Relaxed structures from a DFT study of Si on F's site in YOF (R-3m)

They can include metastable forms and reference structures, such as a clean host or a free molecule. Learned potentials proposed many of the starting structures, and made any amorphous part.

A periodic cell (F21O22SiY22, charge -3), relaxed in r2SCAN:
66
Lattice="7.5924 -6.5752 0 -7.5924 -2.1917 6.2998 -1.8981 -7.6711 -6.2998" pbc="T T T"
F -0.009 -8.675 -5.675
Y 3.81 -13.117 -4.613
Y -1.873 -9.819 -4.613
Y 1.957 -9.777 -4.576
O 3.835 -10.989 -4.15
O 0.009 -10.838 -4.09
O 1.924 -14.166 -3.962
O -1.923 -7.65 -4.039
O 1.668 -7.648 -3.933
O 1.891 -9.935 -2.417
O -1.865 -9.834 -2.388
O -3.761 -6.452 -2.383
O -5.729 -9.805 -2.313
O -0.004 -12.977 -2.233
O 5.86 -9.908 -2.188
O 0.007 -6.708 -2.106
O 3.722 -6.385 -2.136
Y 3.839 -10.832 -1.858
Y 5.601 -7.661 -1.845
Y -5.713 -7.551 -1.75
Y -3.78 -10.841 -1.745
Y 2.002 -7.764 -1.739
Y -1.976 -7.639 -1.724
Y 0.05 -4.438 -1.677
Y 0.001 -10.814 -1.57
F -3.938 -8.6 -0.926
F -2.17 -12.076 -0.653
F 2.134 -12.037 -0.705
F 3.845 -8.755 -0.652
F -7.596 -8.678 -0.728
F 0.023 -2.12 -0.684
F -1.925 -5.581 -0.604
F 1.887 -5.265 -0.595
F 1.232 -9.378 -0.195
F -4.294 -10.728 0.442
F 0.029 -11.78 0.453
F 5.674 -7.615 0.62
F -1.851 -14.218 0.666
Si -1.641 -9.151 0.736
F -5.753 -7.672 0.688
F 2.129 -7.345 0.658
F -3.701 -4.319 0.691
F -0.066 -4.308 0.694
F 3.844 -4.343 0.676
Y 3.868 -8.74 1.74
Y -5.714 -5.488 1.718
Y -1.92 -5.485 1.741
Y -1.937 -11.943 1.76
Y -7.661 -8.736 1.767
Y 1.963 -5.283 1.773
Y -4.014 -8.803 1.859
Y 0.517 -8.428 1.851
O 2.043 -9.919 2.333
O -3.83 -6.532 2.263
O 0.086 -6.334 2.345
O -1.883 -3.218 2.282
O -7.581 -6.671 2.433
O -3.408 -10.7 2.939
O 0.024 -8.705 4.007
O -5.734 -5.449 3.982
O -1.936 -5.413 3.97
Y -3.82 -6.47 4.558
Y -0.014 -6.468 4.596
Y -5.695 -3.271 4.577
F -1.854 -7.592 5.584
F -3.919 -4.414 5.555

A periodic cell (F21O22SiY22, charge -1), relaxed in r2SCAN:
66
Lattice="7.5924 -6.5752 0 -7.5924 -2.1917 6.2998 -1.8981 -7.6711 -6.2998" pbc="T T T"
F -0.019 -8.821 -5.603
Y 3.767 -13.156 -4.587
Y -1.894 -9.868 -4.581
Y 1.895 -9.892 -4.558
O 3.791 -11.012 -4.054
O -1.966 -7.698 -4.076
O 1.935 -14.23 -3.967
O 1.85 -7.687 -3.993
O 0.058 -10.983 -3.944
O 5.663 -9.82 -2.455
O -0.085 -13.282 -2.377
O 1.985 -9.899 -2.367
O -1.876 -9.91 -2.288
O -0.125 -6.697 -2.34
O -5.692 -9.86 -2.248
O -3.771 -6.542 -2.24
Y 0.027 -11.075 -1.789
Y -2.009 -7.779 -1.809
Y 5.66 -7.7 -1.776
Y -3.805 -10.975 -1.694
Y 3.807 -10.904 -1.725
Y -5.737 -7.676 -1.736
Y 1.807 -7.719 -1.648
Y -0.105 -4.451 -1.597
F 2.045 -5.549 -0.768
F -5.733 -12.068 -0.692
F -1.892 -12.068 -0.725
F 1.8 -12.128 -0.746
F -7.621 -8.81 -0.689
F 3.759 -8.782 -0.682
F -0.065 -2.087 -0.749
F 0.411 -9.277 -0.603
F -3.765 -8.772 -0.635
F -1.968 -4.125 -0.229
Si -0.542 -6.752 0.288
F -1.922 -14.265 0.605
F 0.448 -4.052 0.598
F -3.835 -10.994 0.676
F -5.732 -7.706 0.675
F 5.639 -7.686 0.666
F -4.073 -4.455 0.735
F 3.768 -4.405 0.674
F -0.022 -11.149 0.816
F 2.07 -7.734 0.847
Y 1.864 -5.516 1.64
Y -1.92 -12.118 1.693
Y 0.029 -8.949 1.697
Y -7.634 -8.812 1.729
Y -2.175 -5.319 1.75
Y -3.864 -8.817 1.765
Y 3.806 -8.764 1.775
Y -5.79 -5.568 1.822
O -1.935 -9.837 2.192
O -0.212 -6.551 2.172
O -7.649 -6.695 2.341
O -3.86 -6.642 2.308
O 1.922 -9.94 2.376
O -1.891 -3.219 2.362
O -3.811 -8.831 3.99
O -0.031 -8.757 3.969
O -1.959 -5.466 4.046
O -5.761 -5.539 4.064
Y -0.081 -6.614 4.508
Y -3.833 -6.623 4.573
Y -5.729 -3.319 4.585
F -1.941 -7.693 5.6

A periodic cell (F21O22SiY22, charge +1), relaxed in r2SCAN:
66
Lattice="7.5924 -6.5752 0 -7.5924 -2.1917 6.2998 -1.8981 -7.6711 -6.2998" pbc="T T T"
F -0.006 -8.763 -5.648
Y 3.769 -13.16 -4.559
Y 1.856 -9.933 -4.575
Y -1.848 -9.741 -4.611
O -0.032 -10.976 -4.029
O 3.756 -10.991 -4.012
O 1.837 -7.777 -4.007
O -1.891 -7.623 -4.014
O -0.097 -13.197 -2.363
O 1.846 -9.908 -2.258
O -5.691 -9.804 -2.274
O -1.863 -9.832 -2.33
O -3.813 -6.595 -2.293
O 0.001 -6.576 -2.31
O 5.694 -9.969 -2.233
Y -0.05 -11.005 -1.76
Y 3.763 -10.97 -1.756
Y -1.892 -7.649 -1.781
Y 5.707 -7.632 -1.805
Y 0.061 -4.394 -1.777
Y -3.777 -10.844 -1.716
Y 1.858 -7.699 -1.734
Y -5.753 -7.646 -1.744
F 0.042 -2.185 -0.758
F -5.709 -12.078 -0.679
F 1.89 -12.137 -0.694
F -7.565 -8.732 -0.66
F 3.75 -8.714 -0.677
F 1.878 -5.529 -0.659
F -1.888 -12.038 -0.649
F -3.647 -8.714 -0.595
F -0.128 -8.747 -0.607
F -1.887 -5.607 -0.602
F -3.851 -11.035 0.646
F 5.705 -7.592 0.599
F -3.809 -4.309 0.615
F 0.017 -4.274 0.643
F -1.891 -14.289 0.663
F 0.107 -11.055 0.65
F 3.738 -4.407 0.675
F -5.578 -7.726 0.763
F 1.779 -7.683 0.783
Y -1.898 -4.946 1.575
Y -1.891 -12.217 1.74
Y -3.835 -9.038 1.681
Y 0.057 -9.047 1.668
Y -7.569 -8.779 1.707
Y 3.741 -8.645 1.711
Y -5.613 -5.552 1.718
Y 1.85 -5.462 1.699
O -3.455 -6.524 2.197
O -0.337 -6.514 2.191
O -1.879 -10.152 2.263
O 1.994 -9.961 2.276
O -7.532 -6.602 2.265
O 3.742 -6.523 2.282
O -1.908 -2.978 2.258
Si -1.882 -7.416 2.526
O -3.899 -8.828 3.949
O 0.128 -8.815 3.945
O -5.596 -5.575 3.941
O -1.886 -5.212 3.938
Y -3.671 -6.593 4.566
Y -0.112 -6.592 4.562
Y -5.632 -3.332 4.55
F -1.909 -7.608 5.719

A periodic cell (F21O22SiY22, charge +3), relaxed in r2SCAN:
66
Lattice="7.5924 -6.5752 0 -7.5924 -2.1917 6.2998 -1.8981 -7.6711 -6.2998" pbc="T T T"
F 0.036 -8.801 -5.658
Y 1.848 -9.904 -4.552
Y -1.849 -9.779 -4.628
Y 3.783 -13.158 -4.522
O -0.032 -11.004 -4.014
O 3.757 -10.957 -4.03
O 1.844 -7.76 -3.979
O -1.878 -7.653 -4.033
O -0.132 -13.255 -2.354
O -1.897 -9.87 -2.343
O -5.637 -9.844 -2.257
O 5.669 -9.817 -2.309
O -3.809 -6.579 -2.289
O 0.002 -6.554 -2.308
O 3.649 -6.602 -2.283
O 1.804 -9.892 -2.25
Y -0.068 -11.01 -1.762
Y -3.764 -10.939 -1.764
Y 3.746 -10.919 -1.803
Y -1.899 -7.672 -1.834
Y 0.014 -4.348 -1.838
Y -5.682 -7.67 -1.738
Y 1.82 -7.715 -1.694
Y -1.781 -14.356 -1.459
F -1.893 -5.505 -0.8
F 0.072 -2.204 -0.793
F -5.616 -12.166 -0.723
F -1.954 -12.103 -0.691
F 1.827 -12.143 -0.73
F 3.747 -8.726 -0.669
F -7.491 -8.731 -0.587
F -3.61 -8.716 -0.581
F 1.839 -5.509 -0.626
F -0.213 -8.682 -0.547
F 5.716 -7.625 0.614
F -3.871 -4.361 0.576
F 0.043 -4.294 0.61
F -3.85 -10.99 0.651
F 0.059 -10.996 0.651
F 3.708 -4.431 0.738
F -1.865 -14.256 0.757
F -5.579 -7.68 0.801
F 1.812 -7.667 0.792
Y -1.907 -4.988 1.322
Y -5.695 -5.514 1.648
Y -1.927 -12.071 1.734
Y -3.895 -8.97 1.725
Y 0.118 -8.958 1.734
Y 3.774 -8.662 1.711
Y 1.857 -5.483 1.734
Y -7.556 -8.769 1.763
O -0.513 -6.714 1.931
O -3.235 -6.739 1.954
O -1.883 -9.879 2.179
O -7.579 -6.539 2.244
O -1.906 -3.108 2.245
O 1.992 -9.951 2.285
O 3.757 -6.54 2.304
Si -1.864 -7.067 2.932
O -1.864 -5.537 3.778
O -5.55 -5.62 3.887
O 0.21 -8.773 4.026
Y -1.884 -9.74 4.499
Y -5.58 -3.372 4.557
Y -3.894 -6.694 4.799
F -1.902 -7.586 5.763

A periodic cell (F21O22SiY22, charge -2, atomic moments summing to 0.8 μB), relaxed in r2SCAN:
66
Lattice="7.5924 -6.5752 0 -7.5924 -2.1917 6.2998 -1.8981 -7.6711 -6.2998" pbc="T T T"
F 0.006 -8.842 -5.604
Y 3.744 -13.163 -4.639
Y -1.909 -9.948 -4.649
Y 1.926 -9.908 -4.563
O -1.962 -7.738 -4.208
O 3.81 -11.019 -4.085
O 1.944 -7.707 -4.059
O 0.063 -10.983 -3.94
O -0.036 -6.749 -2.483
O 2.026 -9.942 -2.359
O 5.667 -9.887 -2.425
O -3.816 -6.577 -2.369
O 0.019 -13.219 -2.26
O -1.857 -9.958 -2.317
O -5.732 -9.872 -2.257
Y -2.029 -7.808 -1.999
Y 1.855 -7.743 -1.763
Y 5.673 -7.727 -1.762
Y -3.813 -10.958 -1.662
Y 0.062 -11.032 -1.748
Y 3.861 -10.979 -1.666
Y -5.704 -7.686 -1.74
Y -0.139 -4.548 -1.599
F 1.95 -5.653 -0.769
F -5.747 -12.062 -0.666
F -1.881 -12.073 -0.71
F 1.895 -12.107 -0.687
F -7.621 -8.82 -0.697
F -3.797 -8.801 -0.719
F 3.726 -8.781 -0.693
F -0.049 -2.076 -0.725
F 0.402 -9.147 -0.634
F -1.861 -3.886 -0.062
Si -1.1 -6.838 0.148
F -1.905 -14.268 0.65
F 5.591 -7.695 0.648
F 0.513 -4.156 0.55
F -3.776 -10.982 0.668
F -5.697 -7.705 0.663
F 3.734 -4.428 0.665
F -0.022 -11.089 0.769
F 1.958 -7.7 0.821
F -4.017 -4.431 0.786
Y -1.902 -12.114 1.696
Y -7.579 -8.828 1.662
Y -0.001 -8.803 1.729
Y -3.746 -8.733 1.718
Y 1.844 -5.529 1.743
Y 3.77 -8.77 1.75
Y -5.805 -5.537 1.826
Y -2.164 -5.31 1.88
O -1.903 -9.871 2.241
O -7.638 -6.689 2.306
O 3.795 -6.591 2.302
O 1.881 -9.918 2.363
O -3.909 -6.593 2.38
O -0.054 -6.431 2.421
O -1.915 -3.182 2.422
O -3.783 -8.818 3.976
O -0.043 -8.753 4.002
O -5.799 -5.544 4.09
O -1.999 -5.466 4.132
Y -3.888 -6.633 4.612
Y -0.051 -6.584 4.575
Y -5.746 -3.326 4.581
F -1.945 -7.703 5.608

A periodic cell (F21O22SiY22, atomic moments summing to 0.8 μB), relaxed in r2SCAN:
66
Lattice="7.5924 -6.5752 0 -7.5924 -2.1917 6.2998 -1.8981 -7.6711 -6.2998" pbc="T T T"
F -0.01 -8.774 -5.599
Y 3.753 -13.154 -4.587
Y 1.883 -9.86 -4.566
Y -1.926 -9.836 -4.574
O -1.94 -7.65 -4.057
O -0.01 -10.972 -4.03
O 3.787 -10.969 -4.028
O 1.881 -7.671 -4.005
O -0.05 -6.61 -2.37
O -0.06 -13.193 -2.326
O -1.934 -9.867 -2.329
O 1.889 -9.875 -2.339
O 5.698 -9.849 -2.332
O -3.856 -6.602 -2.333
O -5.698 -9.83 -2.221
Y -0.02 -10.995 -1.793
Y 3.756 -10.943 -1.776
Y -1.963 -7.686 -1.81
Y -3.799 -10.925 -1.687
Y -5.744 -7.651 -1.74
Y 1.83 -7.687 -1.689
Y 5.657 -7.704 -1.716
Y -0.038 -4.444 -1.686
F 0.018 -8.972 -0.831
F -2.07 -5.355 -0.81
F -5.719 -12.065 -0.682
F 1.86 -12.064 -0.711
F -1.894 -12.029 -0.683
F -7.631 -8.768 -0.68
F 3.815 -8.818 -0.713
F 2.023 -5.447 -0.71
F -0.016 -2.171 -0.694
F -3.696 -8.716 -0.598
Si -0.425 -6.833 0.517
F -1.927 -14.235 0.648
F -3.828 -10.967 0.684
F 0.021 -11.036 0.732
F 2.004 -7.877 0.725
F -5.706 -7.689 0.67
F 5.654 -7.67 0.673
F -3.877 -4.374 0.718
F 3.802 -4.372 0.694
F -0.08 -4.199 0.743
Y -1.914 -12.096 1.733
Y -7.609 -8.777 1.713
Y 1.882 -5.471 1.666
Y 0.039 -9.029 1.834
Y -3.831 -8.804 1.767
Y 3.778 -8.75 1.78
Y -5.722 -5.546 1.769
Y -2.102 -5.319 1.814
O -1.931 -9.88 2.268
O -7.615 -6.612 2.301
O -3.813 -6.615 2.298
O -0.053 -6.607 2.285
O 3.75 -6.563 2.277
O -1.948 -3.202 2.346
O 1.956 -9.961 2.394
O -3.814 -8.802 4.017
O -0.009 -8.794 4.039
O -5.721 -5.534 4.035
O -1.913 -5.447 4.04
Y -3.804 -6.604 4.583
Y -0.03 -6.595 4.581
Y -5.692 -3.332 4.625
F -1.923 -7.674 5.602

A periodic cell (F21O22SiY22, charge +2, atomic moments summing to 0.6 μB), relaxed in r2SCAN:
66
Lattice="7.5924 -6.5752 0 -7.5924 -2.1917 6.2998 -1.8981 -7.6711 -6.2998" pbc="T T T"
F 0.015 -8.762 -5.652
Y 3.776 -13.163 -4.558
Y 1.86 -9.914 -4.564
Y -1.841 -9.75 -4.623
O -0.021 -10.983 -4.031
O 3.751 -10.987 -4.013
O 1.856 -7.764 -3.995
O -1.882 -7.629 -4.034
O -0.117 -13.214 -2.374
O -1.869 -9.852 -2.347
O -5.668 -9.814 -2.26
O -3.815 -6.601 -2.301
O 0.009 -6.57 -2.319
O 1.829 -9.892 -2.246
O 5.683 -9.946 -2.239
Y -0.054 -11.001 -1.762
Y 3.749 -10.97 -1.768
Y -1.893 -7.658 -1.823
Y 5.703 -7.642 -1.789
Y 0.05 -4.389 -1.799
Y -3.769 -10.895 -1.734
Y -5.732 -7.65 -1.747
Y 1.855 -7.695 -1.718
F 0.057 -2.193 -0.779
F -5.691 -12.102 -0.695
F -1.904 -12.058 -0.664
F 1.87 -12.141 -0.712
F -7.552 -8.716 -0.65
F 3.754 -8.711 -0.675
F 1.874 -5.506 -0.657
F -3.575 -8.72 -0.562
F -0.199 -8.699 -0.559
F -1.893 -5.622 -0.635
F -3.853 -11.027 0.645
F 0.101 -11.025 0.645
F 5.715 -7.61 0.602
F -3.837 -4.317 0.609
F 0.025 -4.279 0.63
F -1.887 -14.28 0.673
F 3.733 -4.41 0.679
F -5.567 -7.714 0.768
F 1.781 -7.672 0.786
Y -1.903 -4.94 1.497
Y -1.906 -12.187 1.739
Y -3.841 -9.017 1.71
Y 0.061 -9.009 1.708
Y -7.554 -8.777 1.716
Y 3.745 -8.648 1.713
Y -5.65 -5.533 1.685
Y 1.862 -5.46 1.697
O -3.375 -6.599 2.107
O -0.421 -6.594 2.095
O -1.88 -10.107 2.246
O 1.977 -9.947 2.286
O -7.545 -6.584 2.253
O 3.746 -6.524 2.282
O -1.907 -3.005 2.26
Si -1.891 -7.314 2.692
O -5.578 -5.586 3.913
O -1.884 -5.337 3.877
O -3.9 -8.801 3.981
O 0.133 -8.783 3.983
Y -5.623 -3.331 4.553
Y -3.761 -6.606 4.661
Y -0.024 -6.606 4.669
F -1.91 -7.611 5.719

A periodic cell (F21O22SiY22, charge +5), relaxed in r2SCAN:
66
Lattice="7.5924 -6.5752 0 -7.5924 -2.1917 6.2998 -1.8981 -7.6711 -6.2998" pbc="T T T"
F 0.068 -8.921 -5.645
Y 3.769 -13.155 -4.471
Y 1.867 -9.923 -4.503
Y -1.834 -9.813 -4.526
O -0.018 -11.028 -3.973
O 3.788 -10.972 -3.993
O -1.895 -7.652 -4.002
O 1.782 -7.748 -3.971
O 5.671 -9.713 -2.378
O -0.141 -13.255 -2.343
O 1.855 -9.884 -2.258
O -1.857 -9.81 -2.286
O 0.002 -6.516 -2.294
O -5.639 -9.806 -2.21
O -3.826 -6.566 -2.235
Y -0.031 -10.998 -1.766
Y 3.752 -10.926 -1.759
Y -1.882 -7.612 -1.789
Y 0.041 -4.336 -1.808
Y -3.725 -10.787 -1.665
Y 1.867 -7.676 -1.738
Y -5.725 -7.624 -1.736
Y 5.629 -7.681 -1.546
Y -1.829 -14.244 -1.399
F 0.091 -1.996 -0.949
F -5.466 -12.143 -0.804
F -1.902 -5.397 -0.778
F -2.038 -12.081 -0.714
F 1.809 -12.075 -0.678
F -7.71 -8.949 -0.682
F -0.041 -8.728 -0.705
F 3.779 -8.763 -0.642
F -3.688 -8.714 -0.626
F 1.873 -5.516 -0.649
F 0.009 -4.209 0.597
F -0.059 -11.007 0.702
F 5.732 -7.787 0.724
F -5.727 -7.67 0.709
F 1.956 -7.682 0.731
F -3.874 -4.376 0.701
F 3.715 -4.382 0.724
F -1.878 -14.203 0.81
F -3.761 -10.954 0.775
Y -1.905 -5.105 1.426
Y 0.284 -8.946 1.477
Y -4.047 -8.894 1.633
Y -1.936 -12.106 1.744
O -0.492 -6.823 1.66
Y -5.723 -5.511 1.696
Y 1.882 -5.484 1.707
Y -7.615 -8.778 1.774
Y 3.819 -8.709 1.812
O -1.89 -9.106 1.946
O -3.174 -6.889 1.969
O -7.589 -6.537 2.276
O 3.764 -6.547 2.31
O 1.948 -9.926 2.406
O -1.878 -3.235 2.421
Si -1.676 -7.515 2.687
O -0.515 -8.362 3.723
O -1.802 -6.115 3.756
O -5.508 -5.624 3.915
O -3.769 -8.77 3.97
Y -5.457 -3.434 4.63
Y -3.801 -6.696 4.76
F -1.927 -7.723 5.842

A periodic cell (F21O22SiY22, charge +4, atomic moments summing to 0.7 μB), relaxed in r2SCAN:
66
Lattice="7.5924 -6.5752 0 -7.5924 -2.1917 6.2998 -1.8981 -7.6711 -6.2998" pbc="T T T"
F 0.05 -8.927 -5.687
Y -1.856 -9.809 -4.573
Y 3.788 -13.14 -4.499
Y 1.871 -9.921 -4.544
O -0.011 -11.009 -4.006
O 3.793 -10.956 -3.99
O 1.746 -7.765 -3.992
O -1.891 -7.653 -4.015
O -0.099 -13.231 -2.371
O 1.852 -9.898 -2.274
O -1.874 -9.834 -2.334
O 5.661 -9.714 -2.345
O 3.623 -6.692 -2.271
O -3.817 -6.574 -2.253
O -0.026 -6.52 -2.279
O -5.628 -9.81 -2.225
Y -0.024 -10.99 -1.787
Y 3.758 -10.92 -1.755
Y -1.898 -7.632 -1.788
Y 0.036 -4.33 -1.781
Y -3.726 -10.851 -1.721
Y 1.794 -7.711 -1.708
Y -5.699 -7.637 -1.734
Y 5.596 -7.597 -1.654
Y -1.763 -14.183 -1.368
F 0.061 -1.998 -0.956
F -1.917 -5.414 -0.772
F 1.815 -12.093 -0.692
F -1.965 -12.015 -0.668
F -0.099 -8.787 -0.693
F 1.863 -5.477 -0.654
F -7.626 -8.877 -0.635
F 3.761 -8.783 -0.611
F -3.638 -8.731 -0.583
F -0.003 -4.271 0.641
F -3.799 -10.972 0.75
F -0.015 -11.033 0.705
F -5.694 -7.677 0.731
F 5.729 -7.712 0.673
F -3.879 -4.415 0.683
F 3.759 -4.389 0.682
F -1.866 -14.168 0.841
F 1.878 -7.652 0.757
Y 0.234 -8.98 1.518
O -0.744 -6.994 1.543
Y -1.941 -5.156 1.456
Y -4.039 -8.927 1.702
Y -5.689 -5.536 1.709
Y 1.952 -5.444 1.667
Y -1.93 -12.042 1.779
Y -7.617 -8.757 1.785
Y 3.82 -8.692 1.764
O -1.908 -9.344 2.188
O -3.317 -6.858 2.166
O -7.586 -6.524 2.304
O 3.784 -6.54 2.296
O -1.905 -3.206 2.349
O 1.979 -9.933 2.371
Si -1.676 -7.519 2.858
O -0.239 -8.291 3.696
O -1.603 -5.863 3.701
O -5.524 -5.601 3.923
Y -3.752 -6.735 4.632
Y -5.485 -3.407 4.601
F -3.583 -4.488 5.454
F -1.862 -7.649 5.791

A periodic cell (F21O22SiY22, charge -5), relaxed in r2SCAN:
66
Lattice="7.5924 -6.5752 0 -7.5924 -2.1917 6.2998 -1.8981 -7.6711 -6.2998" pbc="T T T"
F -0.01 -8.678 -5.672
Y 3.85 -13.089 -4.635
Y -1.879 -9.824 -4.623
Y 1.939 -9.79 -4.588
O 3.81 -10.971 -4.16
O 0 -10.844 -4.088
O 2.014 -14.09 -3.999
O -1.9 -7.661 -4.031
O 1.691 -7.645 -3.919
O 1.887 -9.906 -2.418
O -1.873 -9.836 -2.397
O -3.722 -6.435 -2.394
O -0.007 -12.885 -2.208
O -5.609 -9.832 -2.245
O 5.806 -9.991 -2.11
O 0.013 -6.702 -2.117
Y 5.627 -7.708 -1.87
Y 1.801 -14.184 -1.797
Y 3.809 -10.857 -1.831
Y -3.75 -10.862 -1.735
Y 2.012 -7.739 -1.733
Y -1.973 -7.638 -1.728
Y 0.06 -4.423 -1.665
Y 0.006 -10.772 -1.557
F -3.93 -8.512 -0.855
F 2.156 -12.077 -0.699
F 3.836 -8.701 -0.66
F 0.035 -2.123 -0.708
F -2.242 -12.149 -0.603
F -7.584 -8.691 -0.646
F 1.88 -5.302 -0.6
F -1.888 -5.669 -0.549
F 1.311 -9.441 -0.144
F 0.017 -11.918 0.379
F -4.39 -10.667 0.417
F 5.705 -7.599 0.613
F 2.115 -7.345 0.635
F -3.657 -4.271 0.607
F -1.825 -14.251 0.68
Si -1.575 -9.251 0.687
F -5.774 -7.685 0.714
F -0.071 -4.276 0.676
F 3.8 -4.323 0.676
Y -5.762 -5.489 1.727
Y -1.951 -5.408 1.744
Y -1.905 -11.949 1.753
Y -3.979 -8.807 1.813
Y -7.644 -8.745 1.787
Y 3.796 -8.664 1.795
Y 1.959 -5.352 1.828
Y 0.513 -8.426 1.89
O -3.837 -6.519 2.231
O 2.103 -9.988 2.312
O -0.009 -6.304 2.279
O -1.891 -3.185 2.276
O -7.606 -6.678 2.455
O -3.361 -10.689 2.886
O -5.733 -5.462 3.987
O -1.954 -5.398 3.955
O -0.115 -8.697 4.09
O -3.862 -8.571 4.121
Y -3.814 -6.463 4.548
Y 0.057 -6.513 4.538
Y -5.692 -3.171 4.522
F -3.945 -4.417 5.546
F -1.896 -7.51 5.612

A periodic cell (F21O22SiY22, charge -4, atomic moments summing to 0.6 μB), relaxed in r2SCAN:
66
Lattice="7.5924 -6.5752 0 -7.5924 -2.1917 6.2998 -1.8981 -7.6711 -6.2998" pbc="T T T"
F 0 -8.678 -5.688
Y 3.811 -13.095 -4.628
Y -1.88 -9.828 -4.618
Y 1.978 -9.765 -4.577
O 3.829 -10.97 -4.159
O 0.017 -10.836 -4.104
O -1.924 -7.652 -4.067
O 1.922 -14.155 -3.974
O 1.674 -7.647 -3.912
O 1.878 -9.906 -2.414
O -1.86 -9.844 -2.403
O -3.775 -6.435 -2.401
O -5.751 -9.804 -2.327
O -0.007 -12.953 -2.236
O 5.792 -10.005 -2.095
O 0.001 -6.701 -2.133
O 3.71 -6.397 -2.128
Y -3.794 -10.842 -1.76
Y 3.811 -10.847 -1.839
Y -5.726 -7.552 -1.763
Y -1.988 -7.619 -1.754
Y 1.984 -7.742 -1.704
Y 0.036 -4.438 -1.678
Y -0.006 -10.79 -1.575
F -3.947 -8.62 -1.063
F 2.126 -12.053 -0.692
F 3.827 -8.738 -0.661
F -7.556 -8.646 -0.702
F 0.022 -2.136 -0.685
F -2.198 -12.042 -0.627
F -1.914 -5.624 -0.594
F 1.867 -5.325 -0.587
F 1.242 -9.439 -0.156
F 0.014 -11.788 0.426
F -4.342 -10.646 0.423
F 5.687 -7.619 0.624
F -1.841 -14.218 0.668
Si -1.68 -8.979 0.67
F -5.72 -7.677 0.689
F 2.099 -7.389 0.704
F -3.667 -4.325 0.658
F -0.062 -4.322 0.7
F 3.823 -4.338 0.67
Y 3.877 -8.747 1.722
Y -1.918 -5.555 1.724
Y -1.872 -11.883 1.793
Y -7.652 -8.745 1.758
Y -5.76 -5.474 1.75
Y 1.951 -5.294 1.772
Y -4.007 -8.786 1.882
Y 0.488 -8.501 1.903
O 2.112 -9.942 2.334
O -3.852 -6.514 2.286
O -1.88 -3.226 2.28
O -7.575 -6.696 2.435
O 0.104 -6.364 2.358
O -3.353 -10.676 2.901
O -5.721 -5.476 4.024
O -1.928 -5.42 3.962
O 0.066 -8.627 4.091
Y -1.923 -9.899 4.404
Y -3.806 -6.486 4.563
Y -0.01 -6.447 4.612
Y -5.699 -3.288 4.568
F -3.891 -4.413 5.546
F -1.868 -7.566 5.596

A periodic cell (F21O22SiY22, charge +5), relaxed in r2SCAN:
66
Lattice="7.5924 -6.5752 0 -7.5924 -2.1917 6.2998 -1.8981 -7.6711 -6.2998" pbc="T T T"
F 0.108 -8.843 -5.608
Y 3.781 -13.128 -4.476
Y 1.873 -9.899 -4.49
Y -1.829 -9.821 -4.542
O -0.017 -11.019 -3.986
O 3.809 -10.931 -3.996
O -1.904 -7.65 -4.009
O 1.847 -7.692 -3.899
O -0.165 -13.262 -2.382
O 5.71 -9.692 -2.39
O 1.839 -9.892 -2.254
O -5.661 -9.814 -2.262
O -1.863 -9.817 -2.304
O -3.835 -6.54 -2.257
O -0.026 -6.516 -2.303
Y -0.048 -11.014 -1.77
Y 3.766 -10.913 -1.77
Y -5.742 -7.622 -1.773
Y -1.915 -7.614 -1.788
Y 0.037 -4.338 -1.833
Y -3.737 -10.81 -1.729
Y 1.751 -7.726 -1.705
Y -1.888 -14.261 -1.482
Y 5.707 -7.69 -1.5
F -5.502 -12.1 -0.793
F -2.052 -12.088 -0.763
F -7.768 -8.962 -0.751
F 3.737 -8.558 -0.788
F -1.902 -5.382 -0.813
F 0.116 -2.031 -0.847
F 1.828 -12.086 -0.7
F -3.748 -8.723 -0.739
F -0.063 -8.718 -0.721
F 2.018 -5.621 -0.732
F -5.807 -7.719 0.625
F -3.846 -4.258 0.63
F 0.074 -4.304 0.579
F -3.813 -10.981 0.707
F -0.031 -11.017 0.66
F 5.72 -7.782 0.742
F 1.915 -7.689 0.744
F -1.852 -14.174 0.767
F 3.726 -4.35 0.762
Y -1.894 -5.175 1.413
Y -4.064 -8.895 1.479
Y 0.224 -8.934 1.505
Y -1.916 -12.058 1.704
O -0.592 -6.892 1.734
Y -5.671 -5.522 1.667
Y 1.886 -5.482 1.69
O -1.924 -9.189 1.763
Y -7.63 -8.766 1.755
Y 3.812 -8.713 1.788
O -3.271 -6.858 1.762
O -7.564 -6.523 2.261
O 3.766 -6.54 2.282
O 1.942 -9.943 2.394
O -1.869 -3.257 2.377
Si -1.914 -7.643 2.735
O -3.26 -8.445 3.708
O -0.558 -8.439 3.695
O -1.896 -6.101 3.709
O -5.514 -5.616 3.919
Y -5.482 -3.411 4.609
Y -3.789 -6.598 4.826
F -1.895 -7.683 5.857
